Crystal record: Ta2Pb2CGe3 (Pmm2)

This crystal was derived from Sn2Si2CGe3 (Pmm2; itself made from SiGe by substitution) by replacing Si by Pb, then replacing Sn by Ta.

The geometry is from r2SCAN (our DFT code, 500 eV cutoff) under symmetry constraints. Values from the hybrid HSE06 (our DFT code) and PBEsol (our DFT code) follow a separate relaxation.

Computing times, on virtual CPUs of a shared AMD EPYC server
Method | k-points | One run
r2SCAN (our DFT code) | 10×9×3 | 1.7 min on 1 CPU
PBEsol (our DFT code) | 10×9×3 | 66 s on 1 CPU
MS2 (VASP) | 10×9×3 | not given
TASK (VASP) | 10×9×3 | not given
HSE06 (our DFT code) | 8×7×3 | 71 s on 6 CPUs
One run is the wall time to compute the 8-atom cell from scratch, at fixed geometry with those k-points, plus any analysis of its bands, orbitals and charges, which differs between methods.

The cell's proportions changed by 50% as it relaxed. A machine-learned potential finds that this structure, once disturbed, distorts and gains at least 274 meV per atom. The formation energy's elemental references include diamond-cubic C. HSE06 tends to make a metal's bands too wide and its moments too large, so a GGA is often nearer to measurement. The density of states is a broadened average over interpolated bands, and can be 20% or more from the value at the Fermi level itself.

Formation energy (eV/atom): r2SCAN gives 0.586, HSE06 gives 0.641, PBEsol gives 0.630
Volume per atom (Å³): r2SCAN gives 24.76, HSE06 gives 24.62, PBEsol gives 24.09
Density of states at E_F (states/eV per atom): r2SCAN gives 0.43, HSE06 gives 0.33, PBEsol gives 0.46
Highest phonon at Γ (cm⁻¹): r2SCAN gives 664, HSE06 gives 686, PBEsol gives 667

It has no band gap in r2SCAN. It has none in HSE06 either.

At 0 K, r2SCAN finds it unstable, with imaginary vibration at the zone centre (down to 99i cm⁻¹). In r2SCAN it is unstable against its elements.

The crystal is orthorhombic (Pmm2). Its primitive cell in JSON:
{"lattice_angstrom": [[3.1337, 0.0, 0.0], [0.0, 4.5869, 0.0], [0.0, 0.0, 13.7778]], "species": ["C", "Pb", "Pb", "Ge", "Ge", "Ge", "Ta", "Ta"], "fractional": [[0.5, 0.0, 0.8877], [0.5, 0.5, 0.8048], [0.5, 0.5, 0.2517], [0.0, 0.5, 0.6075], [0.5, 0.0, 0.3781], [0.0, 0.5, 0.0656], [0.0, 0.0, 0.9749], [0.0, 0.0, 0.5297]]}